Triclinic In8AlGa3P12 from first principles

This crystal was modelled from In2GaAs3 (Cm; itself made from InAs by substitution) by replacing As by P, then replacing 25% of the Ga by Al in an ordered pattern.

How was it computed?
The geometry is from PBEsol (VASP, 450 eV cutoff). Single-point runs followed with the hybrid HSE06@PBE (GPAW).

Computing times, on virtual CPUs of a shared server
Method | k-points | One run
PBEsol (VASP) | 3×3×2 | not given
r2SCAN (VASP) | 3×3×2 | not given
HSE06@PBE (GPAW) | 2×2×1 | 2.4 min on 6 CPUs
One run is the wall time to compute the 24-atom cell from scratch, at fixed geometry with those k-points, plus any analysis of its bands, orbitals and charges, which differs between methods.

The formation energy's elemental references include orthorhombic P.

What does the calculation predict?
Method | Band gap (eV) | Formation energy (eV/atom) | Volume per atom (Å³)
PBEsol | 0.84 | −0.264 | 23.54
HSE06@PBE | 1.68 | n/a | n/a

In PBEsol the gap is direct in this ordered cell; the valence edge is mainly P p; the conduction edge is mainly P s, In s and Ga s. The tight-binding model GFN1-xTB has no result, as it failed a test of convergence.

What is known of its stability?
At 0 K, the machine-learned potential PET-OMAD-S finds no imaginary vibration at the zone centre.

Where are the atoms?
The crystal is triclinic (P1). Its primitive cell in fractional coordinates:
a, b, c = 8.096, 8.113, 10.71 Å; α, β, γ = 100.79°, 79.1°, 60.08°
Al 0.1258 0.2085 0.0792
Ga 0.6255 0.2092 0.0792
Ga 0.6248 0.3739 0.7533
Ga 0.1247 0.3743 0.753
P 0.988 0.0184 0.0089
P 0.4888 0.0184 0.0089
P 0.5054 0.6527 0.6732
P 0.0057 0.6526 0.6725
P 0.9999 0.8327 0.335
P 0.5 0.8326 0.3351
P 0.5068 0.3278 0.3171
P 0.0067 0.3278 0.3172
P 0.0116 0.4809 0.9913
P 0.5113 0.4815 0.9916
P 0.4884 0.1862 0.6739
P 0.9885 0.1862 0.674
In 0.6226 0.879 0.7532
In 0.1221 0.879 0.7533
In 0.1279 0.5358 0.4168
In 0.6277 0.5359 0.4173
In 0.1274 0.7044 0.0801
In 0.628 0.7044 0.0802
In 0.6212 0.0489 0.4178
In 0.1212 0.0489 0.418